Relaxed structures: Mg2SiO4

In Mg2SiO4, one Mg atom in 16 was replaced by Co or Zn. All runs used one cell of 56 atoms, in which the atoms and the lattice relaxed.

Co substituting for Mg in Mg2SiO4 (Fd-3m), 1 in 16, spin-polarized, relaxed in r2SCAN (our DFT code):
{"group": "R-3m", "cell": {"a": 11.424, "c": 13.924}, "sites": [["Co", "3b", 0, 0, 0.5], ["Mg", "9d", 0, 0.5, 0.5], ["Mg", "18f", 0, 0.25, 0], ["Mg", "18h", 0.083, 0.1659, 0.6652], ["O", "6c", 0, 0, 0.2449], ["O", "18h", 0.0006, 0.5003, 0.7554], ["O", "18h", 0.0793, 0.1586, 0.9145], ["O", "18h", 0.0884, 0.1769, 0.4188], ["O", "36i", 0.0074, 0.2531, 0.2481], ["Si", "6c", 0, 0, 0.1253], ["Si", "18h", 0.002, 0.501, 0.8747]]}

Co substituting for Mg in Mg2SiO4 (Fd-3m), 1 in 16, spin-polarized, relaxed in PBEsol (our DFT code):
{"group": "R-3m", "cell": {"a": 11.45, "c": 13.941}, "sites": [["Co", "3b", 0, 0, 0.5], ["Mg", "9d", 0, 0.5, 0.5], ["Mg", "18f", 0, 0.2499, 0], ["Mg", "18h", 0.0828, 0.1656, 0.6647], ["O", "6c", 0, 0, 0.2453], ["O", "18h", 0.0009, 0.5004, 0.755], ["O", "18h", 0.0795, 0.1589, 0.9145], ["O", "18h", 0.0882, 0.1764, 0.4194], ["O", "36i", 0.0071, 0.2529, 0.2483], ["Si", "6c", 0, 0, 0.1254], ["Si", "18h", 0.0022, 0.5011, 0.8746]]}

Co substituting for Mg in Mg2SiO4 (Fd-3m), 1 in 16, spin-polarized, relaxed in r2SCAN+rVV10 (our DFT code):
{"group": "R-3m", "cell": {"a": 11.401, "c": 13.896}, "sites": [["Co", "3b", 0, 0, 0.5], ["Mg", "9d", 0, 0.5, 0.5], ["Mg", "18f", 0, 0.25, 0], ["Mg", "18h", 0.083, 0.1659, 0.6652], ["O", "6c", 0, 0, 0.245], ["O", "18h", 0.0006, 0.5003, 0.7553], ["O", "18h", 0.0794, 0.1588, 0.9146], ["O", "18h", 0.0884, 0.1767, 0.4187], ["O", "36i", 0.0072, 0.253, 0.2482], ["Si", "6c", 0, 0, 0.1253], ["Si", "18h", 0.002, 0.501, 0.8747]]}

Co substituting for Mg in Mg2SiO4 (Fd-3m), 1 in 16, spin-polarized, relaxed in HSE06 (VASP):
{"group": "R-3m", "cell": {"a": 11.413, "c": 13.931}, "sites": [["Co", "3b", 0, 0, 0.5], ["Mg", "9d", 0, 0.5, 0.5], ["Mg", "18f", 0, 0.25, 0], ["Mg", "18h", 0.0831, 0.1661, 0.6657], ["O", "6c", 0, 0, 0.2446], ["O", "18h", 0.0004, 0.5002, 0.7556], ["O", "18h", 0.0793, 0.1587, 0.9146], ["O", "18h", 0.0883, 0.1767, 0.4183], ["O", "36i", 0.0075, 0.2533, 0.2481], ["Si", "6c", 0, 0, 0.1252], ["Si", "18h", 0.0017, 0.5008, 0.8748]]}

Zn substituting for Mg in Mg2SiO4 (Fd-3m), 1 in 16, relaxed in r2SCAN (our DFT code):
{"group": "R-3m", "cell": {"a": 11.419, "c": 13.947}, "sites": [["Mg", "9d", 0, 0.5, 0.5], ["Mg", "18f", 0, 0.25, 0], ["Mg", "18h", 0.0832, 0.1664, 0.666], ["O", "6c", 0, 0, 0.2445], ["O", "18h", 0.0002, 0.5001, 0.7557], ["O", "18h", 0.0794, 0.1587, 0.9147], ["O", "18h", 0.0883, 0.1766, 0.4177], ["O", "36i", 0.0074, 0.2533, 0.248], ["Si", "6c", 0, 0, 0.1251], ["Si", "18h", 0.0014, 0.5007, 0.8749], ["Zn", "3b", 0, 0, 0.5]]}

Zn substituting for Mg in Mg2SiO4 (Fd-3m), 1 in 16, relaxed in PBEsol (our DFT code):
{"group": "R-3m", "cell": {"a": 11.444, "c": 13.974}, "sites": [["Mg", "9d", 0, 0.5, 0.5], ["Mg", "18f", 0, 0.25, 0], ["Mg", "18h", 0.0832, 0.1663, 0.6658], ["O", "6c", 0, 0, 0.2448], ["O", "18h", 0.0003, 0.5001, 0.7554], ["O", "18h", 0.0795, 0.159, 0.9147], ["O", "18h", 0.0881, 0.1763, 0.4177], ["O", "36i", 0.0071, 0.2532, 0.2481], ["Si", "6c", 0, 0, 0.1252], ["Si", "18h", 0.0015, 0.5007, 0.8749], ["Zn", "3b", 0, 0, 0.5]]}

Zn substituting for Mg in Mg2SiO4 (Fd-3m), 1 in 16, relaxed in r2SCAN+rVV10 (our DFT code):
{"group": "R-3m", "cell": {"a": 11.396, "c": 13.919}, "sites": [["Mg", "9d", 0, 0.5, 0.5], ["Mg", "18f", 0, 0.25, 0], ["Mg", "18h", 0.0832, 0.1664, 0.666], ["O", "6c", 0, 0, 0.2447], ["O", "18h", 0.0002, 0.5001, 0.7556], ["O", "18h", 0.0795, 0.1589, 0.9147], ["O", "18h", 0.0882, 0.1765, 0.4176], ["O", "36i", 0.0072, 0.2532, 0.248], ["Si", "6c", 0, 0, 0.1251], ["Si", "18h", 0.0014, 0.5007, 0.8749], ["Zn", "3b", 0, 0, 0.5]]}

Zn substituting for Mg in Mg2SiO4 (Fd-3m), 1 in 16, relaxed in HSE06 (VASP):
{"group": "R-3m", "cell": {"a": 11.414, "c": 13.943}, "sites": [["Mg", "9d", 0, 0.5, 0.5], ["Mg", "18f", 0, 0.25, 0], ["Mg", "18h", 0.0832, 0.1665, 0.6662], ["O", "6c", 0, 0, 0.2444], ["O", "18h", 0.0002, 0.5001, 0.7558], ["O", "18h", 0.0793, 0.1587, 0.9147], ["O", "18h", 0.0885, 0.1769, 0.4174], ["O", "36i", 0.0074, 0.2533, 0.2479], ["Si", "6c", 0, 0, 0.1251], ["Si", "18h", 0.0015, 0.5008, 0.875], ["Zn", "3b", 0, 0, 0.5]]}
